Relaxed structures: LiPtIn2

In LiPtIn2, every In atom was replaced by Ga or Cd. Each began in the structure of LiPtIn2, and the atoms and the lattice relaxed within its symmetry.

LiPtCd2 (Fm-3m), relaxed in PBEsol (GPAW):
{"group": "Fm-3m", "cell": {"a": 6.435}, "sites": [["Cd", "8c", 0.25, 0.25, 0.25], ["Li", "4a", 0, 0, 0], ["Pt", "4b", 0, 0, 0.5]]}

LiPtCd2 (Fm-3m), held on the lattice of LiPtIn2, relaxed in PBEsol (GPAW):
{"group": "Fm-3m", "cell": {"a": 6.506}, "sites": [["Cd", "8c", 0.25, 0.25, 0.25], ["Li", "4a", 0, 0, 0], ["Pt", "4b", 0, 0, 0.5]]}
